Relaxed structures: InAl2P3

Films of InAl2P3 with (11-20) faces were cut to different thicknesses. Each has the bulk's composition, and bare surfaces. Indices refer to the conventional cell of the ordered crystal (P3m1). On the cubic axes of the simpler crystal in which Al and In aren't told apart, (11-20) is of the type {110}. The in-plane lattice was held at the bulk's, and all atoms relaxed.

The (11-20) surface of InAl2P3 (P3m1), 4.0 Å film, relaxed in PBE (GPAW):
12
Lattice="9.8071 0 0 0 6.9213 0 0 0 14.9975" pbc="T T F"
P 1.085 5.621 6.145
P 4.191 0.99 6.398
P 7.37 3.232 6.37
In 9.726 3.647 7.21
Al 3.164 5.95 7.181
Al 6.337 1.324 7.269
Al 6.337 4.785 7.729
In 9.726 0.186 7.788
Al 3.164 2.489 7.817
P 4.191 4.451 8.599
P 7.37 6.693 8.627
P 1.085 2.16 8.852

The (11-20) surface of InAl2P3 (P3m1), 6.0 Å film, relaxed in PBE (GPAW):
18
Lattice="9.8071 0 0 0 6.9213 0 0 0 16.9949" pbc="T T F"
P 0.97 5.835 6.147
P 4.101 1.129 6.389
P 7.19 3.429 6.368
In 9.697 3.631 6.729
Al 6.357 1.317 6.95
Al 3.186 5.948 6.898
Al 3.454 2.118 8.497
P 1.061 2.196 8.497
Al 6.578 4.41 8.497
P 4.156 4.459 8.497
In 0.186 6.728 8.497
P 7.379 6.724 8.497
Al 6.357 1.317 10.045
Al 3.186 5.948 10.097
In 9.697 3.631 10.266
P 4.101 1.129 10.606
P 7.19 3.429 10.627
P 0.97 5.835 10.848

The (11-20) surface of InAl2P3 (P3m1), 8.0 Å film, relaxed in PBE (GPAW):
24
Lattice="9.8071 0 0 0 6.9213 0 0 0 18.9924" pbc="T T F"
P 0.991 5.822 6.082
P 4.086 1.14 6.409
P 7.194 3.43 6.375
In 9.682 3.685 6.823
Al 3.151 5.986 6.997
Al 6.309 1.369 7.072
In 0.094 6.813 8.291
Al 3.393 2.198 8.418
Al 6.552 4.484 8.409
P 1.019 2.237 8.54
P 4.145 4.505 8.551
P 7.324 6.78 8.56
P 4.145 1.044 10.442
P 7.324 3.32 10.432
P 1.019 5.698 10.452
Al 6.552 1.023 10.584
Al 3.393 5.659 10.574
In 0.094 3.352 10.701
Al 6.309 4.83 11.92
Al 3.151 2.525 11.996
In 9.682 0.225 12.169
P 4.086 4.601 12.583
P 7.194 6.891 12.617
P 0.991 2.361 12.911
